Triclinic P9Se4S2 from first principles

This crystal was built from As3Se2 (R-3m) by replacing 33.3% of the Se by S in an ordered pattern, then replacing As by P.

Method
r2SCAN: meta-GGA DFT (VASP), gave the structure
PBEsol: plane-wave DFT (VASP), relaxed for itself
PET-OMAD-S: machine-learned potential, relaxed for itself

Computing times, on virtual CPUs of a shared Intel Xeon server
Method | k-points | One run
r2SCAN (VASP) | 5×6×4 | 4 min on 6 CPUs
PBEsol (VASP) | 5×6×4 | 3.9 min on 2 CPUs
PET-OMAD-S | n/a | under 1 s on 1 CPU
One run is the wall time to compute the 15-atom cell from scratch, at fixed geometry with those k-points, plus any analysis of its bands, orbitals and charges, which differs between methods.

The cell's proportions changed by 39% as it relaxed. The formation energy's elemental references include orthorhombic P and the S8 molecule. The density of states is a broadened average over interpolated bands, and can be 20% or more from the value at the Fermi level itself.

Structure
data_P9Se4S2
_symmetry_space_group_name_H-M 'P-1'
_symmetry_Int_Tables_number 2
_cell_length_a 5.8
_cell_length_b 5.813
_cell_length_c 11.524
_cell_angle_alpha 84.81
_cell_angle_beta 80.6
_cell_angle_gamma 60.2
loop_
_atom_site_label
_atom_site_fract_x
_atom_site_fract_y
_atom_site_fract_z
P1 0.1793 0.1617 0.9975
P2 0.5 0.5 0
P3 0.317 0.4982 0.5528
P4 0.3499 0.1678 0.4471
P5 0.0167 0.8346 0.4473
S1 0.4673 0.8309 0.1153
Se1 0.7896 0.1627 0.1333
Se2 0.1247 0.496 0.1331

Properties
Method | Formation energy (eV/atom) | Volume per atom (Å³) | Density of states within 0.4 eV of E_F (states/eV per atom)
r2SCAN | 0.045 | 22.17 | 0.22
PBEsol | −0.008 | 20.62 | 0.24
PET-OMAD-S | −0.024 | 20.71 | n/a

It has no band gap in r2SCAN, and the states at the Fermi level are mainly Se p and P s.

Stability
At 0 K, PET-OMAD-S finds it unstable, with imaginary vibration at the zone centre (down to 44i cm⁻¹). In r2SCAN it is unstable against its elements.